Computed properties of Pb3Sn2ZnTe6 (P4mm)

The starting structure is that of PbTe (Fm-3m), with 1/6 of the Pb replaced by Zn and 1/3 of the Pb replaced by Sn in one ordered arrangement.

Method
We optimised the atoms and lattice with plane-wave r2SCAN in VASP, keeping the symmetry. For comparison we relaxed it with PBEsol (VASP) and the machine-learned potential PET-MAD-S 1.6.

Computing times, on virtual CPUs of a shared Intel Xeon server
Method | k-points | One run
r2SCAN (VASP) | 6×6×2 | 3.5 min on 6 CPUs
PBEsol (VASP) | 6×6×2 | 4.5 min on 1 CPU
LAK (VASP) | 6×6×2 | 48 min on 2 CPUs
HSEsol (VASP) | 3×3×1 | 4.7 min on 1 CPU
PET-MAD-S 1.6 | n/a | under 1 s on 1 CPU
One run is the wall time to compute the 12-atom cell from scratch, at fixed geometry with those k-points, plus any analysis of its bands, orbitals and charges, which differs between methods.

A machine-learned potential finds that this structure, once disturbed, distorts and gains at least 32 meV per atom.

Structure
Tetragonal, P4mm (No. 99), with a = 4.532 Å, c = 19.005 Å
Zn 1a (0, 0, 0.5019)
Sn 1a (0, 0, 0.8352), 1b (1/2, 1/2, 0.9983)
Te 1a (0, 0, 0.9971), 1b (1/2, 1/2, 0.1629), 1a (0, 0, 0.3513), 1b (1/2, 1/2, 0.4985), 1a (0, 0, 0.6461), 1b (1/2, 1/2, 0.8336)
Pb 1a (0, 0, 0.1753), 1b (1/2, 1/2, 0.3394), 1b (1/2, 1/2, 0.6602)

Zn has 6 Te at 2.74 to 3.21 Å; Sn has 6 Te at 3.08 to 3.60 Å.

Properties
Property | Method and value
Formation energy (eV/atom) | r2SCAN gives −0.339, PBEsol gives −0.267, PET-MAD-S 1.6 gives −0.358
Volume per atom (Å³) | r2SCAN gives 32.54, PBEsol gives 31.10, PET-MAD-S 1.6 gives 32.62

It has no band gap in r2SCAN.

Stability
At 0 K, PET-MAD-S 1.6 finds it unstable, with imaginary vibration at the zone centre (down to 106i cm⁻¹).